Crystal record: LaMn2F11 (I4/mcm)

The starting structure is that of LaZr2F11 (Ibam), with Zr replaced by Mn.

Method
VASP relaxed the atoms and the lattice in PBE+U, with PBE PAW potentials (F, Mn_pv, La), a 520 eV cutoff, Gaussian smearing of 0.05 eV, U = 3.9 eV on Mn d and 4×4×4 k-points along the computed cell's own vectors. r2SCAN was run once at that geometry, with no U, from the same starting spins. The spins are collinear and spin–orbit coupling is left out, so no moment has an orbital part. An atom's moment is the part within a sphere round it, so the atoms' moments needn't add up to the cell's. In a test, such moments on V to Ni lay typically 0.2 to 0.4 μB from measured ordered moments. In a test, a search of spin orders like the one below ended with antiparallel spins for three in four known antiferromagnets, and with parallel ones for seven in eight ferromagnets.

Computing times, on virtual CPUs of a shared server
Method | k-points | Work | Runs | Total CPU time
PBE+U (VASP) | 4×4×4 | 1 cell of 28 atoms, relaxed | 6 | 6.7 h
r2SCAN (VASP) | 4×4×4 | 1 cell of 28 atoms, fixed geometry | 1 | 2.9 h
A total includes any relaxation, mostly from another method's geometry, and further runs for band edges, spin states, other properties or references, whose cells and meshes can differ.

The atoms moved far, or the cell changed much in shape, as it relaxed. So its bonds may not be those of the starting structure. The PBE+U formation energy is against the pure elements, each relaxed by the same method but with no U on Mn. It includes the fitted corrections of Wang et al. (2021) that the Materials Project uses: −0.462 eV for each F and −1.668 eV for each Mn. In a test on known compounds, such values lay typically 0.05 eV per atom from measured enthalpies, and over 0.18 in one case of ten. It doesn't show whether the crystal is stable against other compounds.

Results
Property | Method and value
Net spin moment of the 28-atom cell | PBE+U gives 0.00 μB, r2SCAN gives 0.00 μB
Formation energy | PBE+U gives −3.035 eV/atom
Volume | PBE+U gives 14.27 Å³ per atom

In PBE+U the state given has antiparallel spins that cancel, and a gap at the computed k-points. Its spins started with sizes of 5 μB on Mn. The crystal was first relaxed from a start with parallel spins, and two other patterns of signs were then tried at that geometry. The lower lay 3 meV per atom of Mn below the first state, so it was relaxed in its turn and is the one given. The first had parallel spins, with a net moment of 12.00 μB for this cell. So small a difference leaves the true order open. The relaxation kept the symmetry of the atoms and their starting spins. Any distortions of under 0.02 Å were then averaged out. The crystal started in the space group Ibam and ended in I4/mcm. That change may belong to this one state at 0 K, and need not be seen in a sample.

Structure
The crystal is tetragonal (I4/mcm). Its 28-atom cell in fractional coordinates:
a, b, c = 8.096, 8.096, 8.096 Å; α, β, γ = 114.61°, 114.61°, 99.62°
F 0.5 0.5 0
F 0 0 0
F 0.7991 0.7991 0.5983
F 0.2009 0.2009 0.4017
F 0.2991 0.7009 0
F 0.7009 0.2991 0
F 0.683 0.8945 0.3251
F 0.5694 0.3579 0.6749
F 0.9306 0.6055 0.7885
F 0.817 0.1421 0.2115
F 0.317 0.1055 0.6749
F 0.4306 0.6421 0.3251
F 0.0694 0.3945 0.2115
F 0.183 0.8579 0.7885
F 0.8945 0.683 0.3251
F 0.3579 0.5694 0.6749
F 0.1421 0.817 0.2115
F 0.6055 0.9306 0.7885
F 0.1055 0.317 0.6749
F 0.6421 0.4306 0.3251
F 0.8579 0.183 0.7885
F 0.3945 0.0694 0.2115
Mn 0.6584 0.6584 0.3169
Mn 0.3416 0.3416 0.6831
Mn 0.1584 0.8416 0
Mn 0.8416 0.1584 0
La 0.75 0.25 0.5
La 0.25 0.75 0.5

Spin moments in μB, in the same order of atoms:
PBE+U: 0.00 0.00 0.00 0.00 0.00 0.00 0.00 0.00 0.00 0.00 0.00 0.00 0.00 0.00 −0.01 0.01 −0.01 0.01 0.01 −0.01 0.01 −0.01 2.96 −2.96 2.96 −2.96 0.00 0.00
r2SCAN: 0.00 0.00 0.04 −0.04 0.04 −0.04 0.02 −0.02 0.02 −0.02 −0.02 0.02 −0.02 0.02 0.01 −0.01 0.01 −0.01 −0.01 0.01 −0.01 0.01 2.80 −2.80 2.80 −2.80 0.00 0.00